Relaxed structures: Ti2N

One point defect at a time was put into Ti2N: N vacancy; N interstitial; O interstitial. The perfect cell has 24 atoms. Its lattice was held, and the atoms relaxed.

A neutral N vacancy in Ti2N (P42/mnm), 24-atom cell, relaxed in PBEsol (Quantum ESPRESSO):
{"group": "Immm", "cell": {"a": 6.935, "b": 6.935, "c": 12.014}, "sites": [["N", "2b", 0, 0.5, 0.5], ["N", "4i", 0, 0, 0.1258], ["N", "4i", 0, 0, 0.3772], ["N", "4j", 0, 0.5, 0.2522], ["Ti", "4e", 0.2005, 0, 0], ["Ti", "4f", 0.2077, 0, 0.5], ["Ti", "8l", 0, 0.293, 0.1294], ["Ti", "8l", 0, 0.2973, 0.3752], ["Ti", "8m", 0.204, 0, 0.2518]]}

A neutral N interstitial in Ti2N (P42/mnm), 24-atom cell, relaxed in PBEsol (Quantum ESPRESSO):
{"group": "I-4", "cell": {"a": 6.935, "c": 12.014}, "sites": [["N", "2b", 0, 0, 0.5], ["N", "8g", 0.2432, 0.7541, 0.064], ["N", "8g", 0.2477, 0.2486, 0.6867], ["Ti", "8g", 0.0447, 0.7524, 0.1899], ["Ti", "8g", 0.0466, 0.7401, 0.44], ["Ti", "8g", 0.0473, 0.7543, 0.936], ["Ti", "8g", 0.0484, 0.7461, 0.6876]]}

A neutral O interstitial in Ti2N (P42/mnm), 24-atom cell, relaxed in PBEsol (Quantum ESPRESSO):
{"group": "I-4", "cell": {"a": 6.935, "c": 12.014}, "sites": [["N", "8g", 0.2466, 0.2473, 0.9359], ["N", "8g", 0.2482, 0.2492, 0.6867], ["O", "2b", 0, 0, 0.5], ["Ti", "8g", 0.045, 0.7528, 0.1896], ["Ti", "8g", 0.0463, 0.7397, 0.4379], ["Ti", "8g", 0.0473, 0.7525, 0.9368], ["Ti", "8g", 0.0482, 0.7428, 0.6894]]}
